Crystal record: SrGdCuO4 (I4mm)

The starting structure is that of Sr2CuO4 (I4/mmm), with 1/2 of the Sr replaced by Gd in one ordered arrangement.

LDA: plane-wave DFT, gave the structure
MACE-MPA-0: machine-learned potential, relaxed for itself

Computing times, on virtual CPUs of a shared Intel Xeon (Granite Rapids) server
Method | k-points | One run
LDA | 10×10×10 | 3.5 min on 1 CPU
HSEsol | 6×6×6 | 2.2 min on 8 CPUs
MACE-MPA-0 | n/a | under 1 s on 1 CPU
One run is the wall time to compute the 7-atom cell from scratch, at fixed geometry with those k-points, plus any analysis of its bands, orbitals and charges, which differs between methods.

A machine-learned potential finds that this structure, once disturbed, distorts and gains at least 8 meV per atom. The density of states is a broadened average over interpolated bands, and can be 20% or more from the value at the Fermi level itself. LDA: Without U the 4f levels lie too near the Fermi level. The spins were started parallel, and another order may lie lower.

Property | Method and value
Formation energy (eV/atom) | LDA gives −2.560, MACE-MPA-0 gives −2.337
Spin moment per atom (μB) | LDA gives 1.00
Volume per atom (Å³) | LDA gives 11.83, MACE-MPA-0 gives 12.80
Bulk modulus (GPa) | MACE-MPA-0 gives 133
Density of states at E_F (states/eV per atom) | LDA gives 0.26

It has no band gap in LDA, and the states at the Fermi level are mainly O p and Cu d. r2SCAN in a DFT program has no result, as its electronic state failed the program's own checks.

At 0 K, MACE-MPA-0 finds it unstable, with imaginary vibration in a supercell of 56 atoms (down to 101i cm⁻¹).

The crystal is tetragonal (I4mm). Its primitive cell in extended XYZ format, in Å:
7
Lattice="-3.7187 0 0 0 3.7187 0 1.8593 -1.8593 -5.9899" pbc="T T T"
O 0 1.859 -0.115
O -1.859 1.859 -3.874
O 0 0 -1.955
O -1.859 0 -0.115
Cu -1.859 1.859 -5.966
Sr 0 0 -4.293
Gd -1.859 1.859 -1.651